Computed properties of Ru2PtNi (Pmmm)

The starting structure is that of RuPt (P4/mmm), with half of the Pt replaced by Ni in one ordered arrangement.

r2SCAN: meta-GGA DFT (VASP), gave the structure
MACE-MPA-0: machine-learned potential, relaxed for itself

Computing times, on virtual CPUs of a shared AMD EPYC server
Method | k-points | One run
r2SCAN (VASP) | 14×10×7 | not given
r2SCAN (GPAW) | 14×10×7 | 3.4 min on 8 CPUs
MACE-MPA-0 | n/a | under 1 s on 1 CPU
One run is the wall time to compute the 4-atom cell from scratch, at fixed geometry with those k-points, plus any analysis of its bands, orbitals and charges, which differs between methods.

The properties listed below are for a state with no moment on Ni. The Fermi velocity is from interpolated bands, which at times puts it 10 to 20% too low. The density of states is a broadened average over interpolated bands, and can be 20% or more from the value at the Fermi level itself.

Property | Method and value
Formation energy (eV/atom) | r2SCAN gives 0.125, MACE-MPA-0 gives 0.120
Volume per atom (Å³) | r2SCAN gives 13.33, MACE-MPA-0 gives 13.69
Bulk modulus (GPa) | MACE-MPA-0 gives 270
Density of states at E_F (states/eV per atom) | r2SCAN gives 1.36
Highest phonon at Γ (cm⁻¹) | MACE-MPA-0 gives 193
Mean Fermi velocity (10⁵ m/s) | r2SCAN gives 3.1

It has no band gap in r2SCAN, and the states at the Fermi level are mainly Ru d and Ni d.

At 0 K, local-orbital optB88-vdW in the program SIESTA finds no imaginary vibration at the zone centre. In r2SCAN it is unstable against its elements.

The crystal is orthorhombic (Pmmm). Its primitive cell in POSCAR format:
Ru2PtNi
1.0
2.6661 0 0
0 3.7906 0
0 0 5.2775
Ni Ru Pt
1 2 1
Direct
0.5 0.5 0.5
0 0 0.7301
0 0 0.2699
0.5 0.5 0